CrMoPt8 (P4/m)

This crystal was modelled from MoNi4 (I4/m) by replacing 50% of the Mo by Cr in an ordered pattern, then replacing Ni by Pt.

Method
Structure relaxed by r2SCAN in our DFT code. Relaxed separately: PBEsol (our DFT code), the machine-learned potential PET-OMat-S and AM05 (VASP).

Computing times, on virtual CPUs of a shared AMD EPYC server
Method | k-points | One run
r2SCAN (our DFT code) | 8×5×5 | 2.2 min on 1 CPU
r2SCAN (VASP) | 8×5×5 | not given
PBEsol (our DFT code) | 8×5×5 | 64 s on 1 CPU
AM05 (VASP) | 8×5×5 | not given
r2SCAN+SOC (VASP) | 8×5×5 | not given
r2SCAN+rVV10 (our DFT code) | 8×5×5 | 57 s on 1 CPU
PET-OMat-S | n/a | under 1 s on 1 CPU
PBEsol+DMFT (w2dynamics) | 10×6×6 | not given
One run is the wall time to compute the 10-atom cell from scratch, at fixed geometry with those k-points, plus any analysis of its bands, orbitals and charges, which differs between methods. DMFT's k-points and times are for primitive cells, which can have fewer atoms, and one run covers its bands and all the iterations of its loop.

r2SCAN tends to overstate a metal's moments. The density of states is a broadened average over interpolated bands, and can be 20% or more from the value at the Fermi level itself. Bulk CrMoPt8 was computed with parallel spins. At its relaxed geometry under PBEsol, the lower of two antiparallel starts ends within 15 meV per magnetic atom, so the true order is left open. That test may not hold for r2SCAN, which finds much larger moments.

Structure
Tetragonal, P4/m (No. 83), with a = 6.216 Å, c = 3.908 Å
Pt 4j (0.403, 0.202, 0), 4k (0.107, 0.295, 1/2)
Cr 1a (0, 0, 0)
Mo 1d (1/2, 1/2, 1/2)

Properties
Property | r2SCAN | PBEsol | PET-OMat-S | AM05
Formation energy (eV/atom) | −0.241 | −0.212 | −0.225 | −0.210
Spin moment per atom (μB) | 0.21 | 0.14 | n/a | 0.14
Volume per atom (Å³) | 15.10 | 14.71 | 15.21 | 14.58
Bulk modulus (GPa) | n/a | 275 | 225 | n/a
Density of states at E_F (states/eV per atom) | 1.02 | 1.08 | n/a | 1.08
Shear modulus (GPa) | n/a | 117 | 93 | n/a
Debye temperature from elasticity (K) | n/a | 335 | 300 | n/a
Highest phonon at Γ (cm⁻¹) | 206 | 212 | 197 | n/a

It has no band gap in r2SCAN, and the states at the Fermi level are mainly Pt d. The hybrid HSE06 in our DFT code has no result, as its electronic state failed the program's own checks. Dynamical mean-field theory (PBEsol+DMFT in w2dynamics; U = 4.5 eV and J = 0.7 eV on Cr d; U = 3.2 eV and J = 0.53 eV on Mo d) describes the paramagnet at 600 K. Such results depend on U and J. The paramagnet is a metal whose carriers scatter off the localised d electrons of Cr, so no mass enhancement is given. It has unscreened d moments of up to 3.0 μB.

Stability
At 0 K, r2SCAN finds no imaginary vibration at the zone centre.